Relaxed structures: BeCdSn2As4

In BeCdSn2As4, one Sn atom in 8 (site 2 of 2) was replaced by Si or Bi. All runs used one cell of 32 atoms, in which the atoms and the lattice relaxed.

Si substituting for Sn (site 2 of 2) in BeCdSn2As4 (I-4), 1 in 8, relaxed in r2SCAN:
{"group": "I-4", "cell": {"a": 8.237, "c": 23.216}, "sites": [["As", "8g", 0.0244, 0.2691, 0.8116], ["As", "8g", 0.0255, 0.2494, 0.3175], ["As", "8g", 0.0258, 0.756, 0.071], ["As", "8g", 0.0258, 0.7471, 0.5667], ["Be", "8g", 0.2447, 0.7459, 0.6272], ["Cd", "4e", 0, 0, 0.2487], ["Cd", "4f", 0, 0.5, 0.0044], ["Si", "2d", 0, 0.5, 0.75], ["Sn", "2a", 0, 0, 0], ["Sn", "2b", 0, 0, 0.5], ["Sn", "2c", 0, 0.5, 0.25], ["Sn", "8g", 0.2457, 0.2531, 0.6268]]}

Si substituting for Sn (site 2 of 2) in BeCdSn2As4 (I-4), 1 in 8, relaxed in PBEsol:
{"group": "I-4", "cell": {"a": 8.191, "c": 23.122}, "sites": [["As", "8g", 0.0257, 0.2678, 0.8116], ["As", "8g", 0.0273, 0.2479, 0.3176], ["As", "8g", 0.0275, 0.7453, 0.5667], ["As", "8g", 0.028, 0.7547, 0.0711], ["Be", "8g", 0.2445, 0.7451, 0.6273], ["Cd", "4e", 0, 0, 0.2487], ["Cd", "4f", 0, 0.5, 0.0046], ["Si", "2d", 0, 0.5, 0.75], ["Sn", "2a", 0, 0, 0], ["Sn", "2b", 0, 0, 0.5], ["Sn", "2c", 0, 0.5, 0.25], ["Sn", "8g", 0.2459, 0.2529, 0.6267]]}

Bi substituting for Sn (site 2 of 2) in BeCdSn2As4 (I-4), 1 in 8, relaxed in r2SCAN:
{"group": "I-4", "cell": {"a": 8.287, "c": 23.746}, "sites": [["As", "8g", 0.0251, 0.2364, 0.8216], ["As", "8g", 0.0252, 0.7529, 0.5684], ["As", "8g", 0.0252, 0.2524, 0.318], ["As", "8g", 0.0253, 0.747, 0.0654], ["Be", "8g", 0.2465, 0.7478, 0.1236], ["Bi", "2d", 0, 0.5, 0.75], ["Cd", "4e", 0, 0, 0.2517], ["Cd", "4f", 0, 0.5, 0.503], ["Sn", "2a", 0, 0, 0], ["Sn", "2b", 0, 0, 0.5], ["Sn", "2c", 0, 0.5, 0.25], ["Sn", "8g", 0.247, 0.2519, 0.1236]]}

Bi substituting for Sn (site 2 of 2) in BeCdSn2As4 (I-4), 1 in 8, relaxed in PBEsol:
{"group": "I-4", "cell": {"a": 8.246, "c": 23.599}, "sites": [["As", "8g", 0.027, 0.7461, 0.0658], ["As", "8g", 0.0271, 0.2348, 0.8213], ["As", "8g", 0.0272, 0.7511, 0.5684], ["As", "8g", 0.0273, 0.2512, 0.3181], ["Be", "8g", 0.2469, 0.7479, 0.1237], ["Bi", "2d", 0, 0.5, 0.75], ["Cd", "4e", 0, 0, 0.2522], ["Cd", "4f", 0, 0.5, 0.5026], ["Sn", "2a", 0, 0, 0], ["Sn", "2b", 0, 0, 0.5], ["Sn", "2c", 0, 0.5, 0.25], ["Sn", "8g", 0.2475, 0.2519, 0.1238]]}
